Relaxed structures: Hf2RuAl3

One point defect at a time was put into Hf2RuAl3: Al vacancy; Hf vacancy. The perfect cell has 24 atoms. Its lattice was held, and the atoms relaxed.

Hf2RuAl3 (R-3m), relaxed in PBEsol (our DFT code):
{"group": "R-3m", "cell": {"a": 5.202, "c": 12.632}, "sites": [["Al", "9d", 0, 0.5, 0.5], ["Hf", "6c", 0, 0, 0.3712], ["Ru", "3a", 0, 0, 0]]}

Hf2RuAl3 (R-3m), relaxed in N12 (VASP):
{"group": "R-3m", "cell": {"a": 5.191, "c": 12.714}, "sites": [["Al", "9d", 0, 0.5, 0.5], ["Hf", "6c", 0, 0, 0.3718], ["Ru", "3a", 0, 0, 0]]}

A neutral Al vacancy in Hf2RuAl3 (R-3m), 24-atom cell, relaxed in r2SCAN (our DFT code):
{"group": "C2/m", "cell": {"a": 10.393, "b": 10.446, "c": 7.368, "beta": 90.41}, "sites": [["Al", "2a", 0, 0, 0], ["Al", "4f", 0.25, 0.25, 0.5], ["Al", "8j", 0.1222, 0.1261, 0.7495], ["Al", "8j", 0.1227, 0.3771, 0.7592], ["Hf", "4i", 0.1216, 0, 0.3725], ["Hf", "4i", 0.1266, 0.5, 0.3726], ["Hf", "8j", 0.1301, 0.2502, 0.1286], ["Ru", "4h", 0, 0.2542, 0.5], ["Ru", "4i", 0.2405, 0.5, 0.0136]]}

A neutral Al vacancy in Hf2RuAl3 (R-3m), 24-atom cell, relaxed in PBEsol (our DFT code):
{"group": "C2/m", "cell": {"a": 10.344, "b": 10.405, "c": 7.336, "beta": 90.48}, "sites": [["Al", "2a", 0, 0, 0], ["Al", "4f", 0.25, 0.25, 0.5], ["Al", "8j", 0.1205, 0.3772, 0.7613], ["Al", "8j", 0.122, 0.126, 0.7491], ["Hf", "4i", 0.1219, 0, 0.3713], ["Hf", "4i", 0.1267, 0.5, 0.3722], ["Hf", "8j", 0.1309, 0.2496, 0.1291], ["Ru", "4h", 0, 0.2542, 0.5], ["Ru", "4i", 0.2407, 0.5, 0.0132]]}

A neutral Al vacancy in Hf2RuAl3 (R-3m), 24-atom cell, relaxed in N12 (VASP):
{"group": "C2/m", "cell": {"a": 10.381, "b": 10.383, "c": 7.341, "beta": 90.01}, "sites": [["Al", "2a", 0, 0, 0], ["Al", "4f", 0.25, 0.25, 0.5], ["Al", "8j", 0.1215, 0.126, 0.7488], ["Al", "8j", 0.1223, 0.3772, 0.7604], ["Hf", "4i", 0.1231, 0, 0.3711], ["Hf", "4i", 0.1263, 0.5, 0.3726], ["Hf", "8j", 0.1298, 0.2506, 0.1279], ["Ru", "4h", 0, 0.2583, 0.5], ["Ru", "4i", 0.2366, 0.5, 0.0167]]}

A neutral Hf vacancy in Hf2RuAl3 (R-3m), 24-atom cell, relaxed in r2SCAN (our DFT code):
{"group": "R3m", "cell": {"a": 10.446, "c": 12.697}, "sites": [["Al", "9b", 0.0825, 0.165, 0.162], ["Al", "9b", 0.1687, 0.0843, 0.8335], ["Al", "18c", 0.0791, 0.4106, 0.1692], ["Hf", "3a", 0, 0, 0.3701], ["Hf", "9b", 0.0032, 0.5016, 0.627], ["Hf", "9b", 0.0097, 0.5049, 0.3717], ["Ru", "3a", 0, 0, 0.9979], ["Ru", "9b", 0.0177, 0.5088, 0.0016]]}

A neutral Hf vacancy in Hf2RuAl3 (R-3m), 24-atom cell, relaxed in PBEsol (our DFT code):
{"group": "R3m", "cell": {"a": 10.405, "c": 12.632}, "sites": [["Al", "9b", 0.0825, 0.1651, 0.1622], ["Al", "9b", 0.1685, 0.0842, 0.8327], ["Al", "18c", 0.08, 0.4117, 0.1696], ["Hf", "3a", 0, 0, 0.3696], ["Hf", "9b", 0.0031, 0.5015, 0.6274], ["Hf", "9b", 0.0088, 0.5044, 0.3717], ["Ru", "3a", 0, 0, 0.9976], ["Ru", "9b", 0.0166, 0.5083, 0.0015]]}

A neutral Hf vacancy in Hf2RuAl3 (R-3m), 24-atom cell, relaxed in N12 (VASP):
{"group": "R3m", "cell": {"a": 10.383, "c": 12.714}, "sites": [["Al", "9b", 0.0827, 0.1654, 0.1613], ["Al", "9b", 0.1683, 0.0842, 0.8332], ["Al", "18c", 0.0798, 0.4117, 0.1701], ["Hf", "3a", 0, 0, 0.3722], ["Hf", "9b", 0.0027, 0.5013, 0.6269], ["Hf", "9b", 0.0085, 0.5043, 0.37], ["Ru", "3a", 0, 0, 0.9979], ["Ru", "9b", 0.0237, 0.5118, 0.0019]]}
